Relaxed structures: TiMnCoSn

In TiMnCoSn, every Co atom was replaced by Rh or Ir. Each began in the structure of TiMnCoSn, and the atoms and the lattice relaxed within its symmetry.

TiMnCoSn (F-43m), relaxed in mBEEF (VASP):
{"group": "F-43m", "cell": {"a": 6.013}, "sites": [["Co", "4d", 0.25, 0.25, 0.75], ["Mn", "4c", 0.25, 0.25, 0.25], ["Sn", "4b", 0, 0, 0.5], ["Ti", "4a", 0, 0, 0]]}

TiMnCoSn (F-43m), relaxed in HSE12 (our DFT code):
{"group": "F-43m", "cell": {"a": 5.989}, "sites": [["Co", "4c", 0.25, 0.25, 0.25], ["Mn", "4d", 0.25, 0.25, 0.75], ["Sn", "4b", 0, 0, 0.5], ["Ti", "4a", 0, 0, 0]]}

TiMnRhSn (F-43m), relaxed in LDA (GPAW):
{"group": "F-43m", "cell": {"a": 6.088}, "sites": [["Mn", "4c", 0.25, 0.25, 0.25], ["Rh", "4d", 0.25, 0.25, 0.75], ["Sn", "4b", 0, 0, 0.5], ["Ti", "4a", 0, 0, 0]]}

TiMnRhSn (F-43m), relaxed in mBEEF (VASP):
{"group": "F-43m", "cell": {"a": 6.147}, "sites": [["Mn", "4c", 0.25, 0.25, 0.25], ["Rh", "4d", 0.25, 0.25, 0.75], ["Sn", "4b", 0, 0, 0.5], ["Ti", "4a", 0, 0, 0]]}

TiMnRhSn (F-43m), relaxed in HSE12 (our DFT code):
{"group": "F-43m", "cell": {"a": 6.153}, "sites": [["Mn", "4d", 0.25, 0.25, 0.75], ["Rh", "4c", 0.25, 0.25, 0.25], ["Sn", "4b", 0, 0, 0.5], ["Ti", "4a", 0, 0, 0]]}

TiMnIrSn (F-43m), relaxed in mBEEF (VASP):
{"group": "F-43m", "cell": {"a": 6.155}, "sites": [["Ir", "4d", 0.25, 0.25, 0.75], ["Mn", "4c", 0.25, 0.25, 0.25], ["Sn", "4b", 0, 0, 0.5], ["Ti", "4a", 0, 0, 0]]}

TiMnIrSn (F-43m), relaxed in HSE12 (our DFT code):
{"group": "F-43m", "cell": {"a": 6.178}, "sites": [["Ir", "4c", 0.25, 0.25, 0.25], ["Mn", "4d", 0.25, 0.25, 0.75], ["Sn", "4b", 0, 0, 0.5], ["Ti", "4a", 0, 0, 0]]}

TiMnRhSn (F-43m), held on the lattice of TiMnCoSn, spin-polarized, relaxed in r2SCAN (our DFT code):
{"group": "F-43m", "cell": {"a": 6.023}, "sites": [["Mn", "4c", 0.25, 0.25, 0.25], ["Rh", "4d", 0.25, 0.25, 0.75], ["Sn", "4b", 0, 0, 0.5], ["Ti", "4a", 0, 0, 0]]}

TiMnRhSn (F-43m), held on the lattice of TiMnCoSn, spin-polarized, relaxed in PBEsol (our DFT code):
{"group": "F-43m", "cell": {"a": 5.991}, "sites": [["Mn", "4d", 0.25, 0.25, 0.75], ["Rh", "4c", 0.25, 0.25, 0.25], ["Sn", "4b", 0, 0, 0.5], ["Ti", "4a", 0, 0, 0]]}

TiMnRhSn (F-43m), held on the lattice of TiMnCoSn, spin-polarized, relaxed in LDA (GPAW):
{"group": "F-43m", "cell": {"a": 5.933}, "sites": [["Mn", "4d", 0.25, 0.25, 0.75], ["Rh", "4c", 0.25, 0.25, 0.25], ["Sn", "4b", 0, 0, 0.5], ["Ti", "4a", 0, 0, 0]]}

TiMnRhSn (F-43m), held on the lattice of TiMnCoSn, spin-polarized, relaxed in mBEEF (VASP):
{"group": "F-43m", "cell": {"a": 6.013}, "sites": [["Mn", "4c", 0.25, 0.25, 0.25], ["Rh", "4d", 0.25, 0.25, 0.75], ["Sn", "4b", 0, 0, 0.5], ["Ti", "4a", 0, 0, 0]]}

TiMnRhSn (F-43m), held on the lattice of TiMnCoSn, spin-polarized, relaxed in r2SCAN+rVV10 (our DFT code):
{"group": "F-43m", "cell": {"a": 6.005}, "sites": [["Mn", "4c", 0.25, 0.25, 0.25], ["Rh", "4d", 0.25, 0.25, 0.75], ["Sn", "4b", 0, 0, 0.5], ["Ti", "4a", 0, 0, 0]]}
